Relaxed structures: NbS2

Films of NbS2 with (100) faces were cut to different thicknesses. Each has the bulk's composition, and bare surfaces. The in-plane lattice was held at the bulk's, and all atoms relaxed.

The (100) surface of NbS2 (P42/mnm), 6.0 Å film, relaxed in PBEsol (VASP):
6
Lattice="6.0003 0 0 0 3.2896 0 0 0 18.4894" pbc="T T F"
S 4.471 0 7.748
S 1.529 0 7.752
Nb 3.001 1.645 8.795
Nb 0 0 9.694
S 1.471 1.645 10.741
S 4.529 1.645 10.738

The (100) surface of NbS2 (P42/mnm), 12.0 Å film, relaxed in PBEsol (VASP):
12
Lattice="6.0003 0 0 0 3.2896 0 0 0 24.4873" pbc="T T F"
S 3.932 0 6.407
Nb 3.156 1.645 7.914
S 1.544 0 8.685
S 4.713 1.645 9.612
Nb 0.144 0 10.779
S 1.512 1.645 11.869
S 4.512 0 12.618
Nb 3.145 1.645 13.708
S 1.713 0 14.876
S 4.544 1.645 15.803
Nb 0.156 0 16.573
S 0.932 1.645 18.081

The (100) surface of NbS2 (P42/mnm), 15.0 Å film, relaxed in PBEsol (VASP):
15
Lattice="6.0003 0 0 0 3.2896 0 0 0 27.4862" pbc="T T F"
S 3.729 0 6.399
Nb 2.984 1.645 7.923
S 1.354 0 8.661
S 4.553 1.645 9.604
Nb 5.988 0 10.786
S 1.341 1.645 11.872
S 4.346 0 12.581
Nb 3 1.645 13.743
S 1.654 0 14.905
S 4.66 1.645 15.614
Nb 0.012 0 16.7
S 1.448 1.645 17.882
S 4.646 0 18.826
Nb 3.016 1.645 19.564
S 2.271 0 21.088
